Relaxed structures: CuAlS2

In CuAlS2, one Cu atom in 8 was replaced by Ni, Zn or Cd. All runs used one cell of 32 atoms, in which the atoms and the lattice relaxed.

Ni substituting for Cu in CuAlS2 (I-42d), 1 in 8, spin-polarized, relaxed in PBE (Quantum ESPRESSO):
{"group": "I-4", "cell": {"a": 7.548, "c": 20.966}, "sites": [["Al", "4e", 0, 0, 0.2506], ["Al", "4f", 0, 0.5, 0.0007], ["Al", "8g", 0.2487, 0.7495, 0.8743], ["Cu", "2a", 0, 0, 0], ["Cu", "2b", 0, 0, 0.5], ["Cu", "2c", 0, 0.5, 0.25], ["Cu", "8g", 0.246, 0.2507, 0.8742], ["Ni", "2d", 0, 0.5, 0.75], ["S", "8g", 0.0025, 0.7528, 0.3128], ["S", "8g", 0.003, 0.2521, 0.0632], ["S", "8g", 0.0034, 0.254, 0.5624], ["S", "8g", 0.0035, 0.7506, 0.8102]]}

Zn substituting for Cu in CuAlS2 (I-42d), 1 in 8, spin-polarized, relaxed in PBE (Quantum ESPRESSO):
{"group": "I-4", "cell": {"a": 7.597, "c": 21.118}, "sites": [["Al", "4e", 0, 0, 0.2514], ["Al", "4f", 0, 0.5, 0.5005], ["Al", "8g", 0.2461, 0.7486, 0.3767], ["Cu", "2a", 0, 0, 0], ["Cu", "2b", 0, 0, 0.5], ["Cu", "2c", 0, 0.5, 0.25], ["Cu", "8g", 0.2468, 0.249, 0.3755], ["S", "8g", 0.0015, 0.2535, 0.062], ["S", "8g", 0.0032, 0.2525, 0.5625], ["S", "8g", 0.0035, 0.7581, 0.8143], ["S", "8g", 0.0038, 0.7521, 0.3124], ["Zn", "2d", 0, 0.5, 0.75]]}

Cd substituting for Cu in CuAlS2 (I-42d), 1 in 8, spin-polarized, relaxed in PBE (Quantum ESPRESSO):
{"group": "I-4", "cell": {"a": 7.643, "c": 21.192}, "sites": [["Al", "4e", 0, 0, 0.2512], ["Al", "4f", 0, 0.5, 0.503], ["Al", "8g", 0.2429, 0.7448, 0.3778], ["Cd", "2d", 0, 0.5, 0.75], ["Cu", "2a", 0, 0, 0], ["Cu", "2b", 0, 0, 0.5], ["Cu", "2c", 0, 0.5, 0.25], ["Cu", "8g", 0.2405, 0.251, 0.3771], ["S", "8g", 0.0014, 0.257, 0.0599], ["S", "8g", 0.0025, 0.7729, 0.8196], ["S", "8g", 0.0042, 0.7518, 0.3121], ["S", "8g", 0.0046, 0.2508, 0.5632]]}
